Crystal record: Ga7AlAs7Bi (R3m)

Ga7AlAs7Bi was modelled from Ga7AlAs7Sb (R3m; itself made from GaAs by substitution) by replacing Sb by Bi.

Method
The geometry is from r2SCAN (our DFT code, 500 eV cutoff) under symmetry constraints. Values from PBEsol (our DFT code) follow a separate relaxation.

Computing times, on virtual CPUs of a shared AMD EPYC server
Method | k-points | One run
r2SCAN (our DFT code) | 7×7×7 | 2.4 min on 2 CPUs
PBEsol (our DFT code) | 7×7×7 | 1.7 min on 2 CPUs
SCAN+rVV10 (VASP) | 7×7×7 | not given
r2SCAN+D3(BJ) (our DFT code) | 7×7×7 | 1.9 min on 2 CPUs
HSE06 (our DFT code) | 4×4×4 | 3 min on 6 CPUs
One run is the wall time to compute the 16-atom cell from scratch, at fixed geometry with those k-points, plus any analysis of its bands, orbitals and charges, which differs between methods.

For the thermal conductivity, force constants were fitted to randomly displaced supercells, with k-meshes of their own, for the phonons' Boltzmann equation with three-phonon, four-phonon and isotope scattering. The crystal is perfect, ordered and at its 0 K volume, and conduction and scattering by electrons are left out. With r2SCAN or PBEsol, half of about 90 measured crystals came within a fifth and nine in ten within a factor of 2, not counting the softest and most anharmonic, for which no value is given. Where a gap was too narrow for Born charges, long-range dipole forces are left out, which in tests changed a value by up to about 10%. A random alloy can conduct several times less than an ordered one, and tens of times less if its masses differ widely. A learned potential lacks long-range dipole forces, and is typically 10 to 25% from DFT.

Structure
The crystal is trigonal (R3m). Its primitive cell in POSCAR format:
Ga7AlAs7Bi
1.0
2.0338 3.5226 0
-2.0338 3.5226 0
0 -2.3484 26.6308
Al Ga As Bi
1 7 7 1
Direct
0.5005 0.5005 0.5016
0.9964 0.9964 0.9892
0.3787 0.3787 0.136
0.7525 0.7525 0.2574
0.1265 0.1265 0.3796
0.8746 0.8746 0.6239
0.2485 0.2485 0.7456
0.6224 0.6224 0.8673
0.4091 0.4091 0.2274
0.7832 0.7832 0.3496
0.1574 0.1574 0.472
0.5313 0.5313 0.5939
0.9054 0.9054 0.7161
0.2793 0.2793 0.838
0.6534 0.6534 0.9601
0.0307 0.0307 0.0922

Properties
Property | r2SCAN | PBEsol
Formation energy (eV/atom) | −0.391 | −0.255
Volume per atom (Å³) | 23.85 | 23.74
Mean lattice thermal conductivity at 300 K (W/(m K)) | 13.3 | 5.8
Bulk modulus (GPa) | n/a | 64

It has no band gap in r2SCAN.

Stability
At 0 K, r2SCAN finds no imaginary vibration at the zone centre.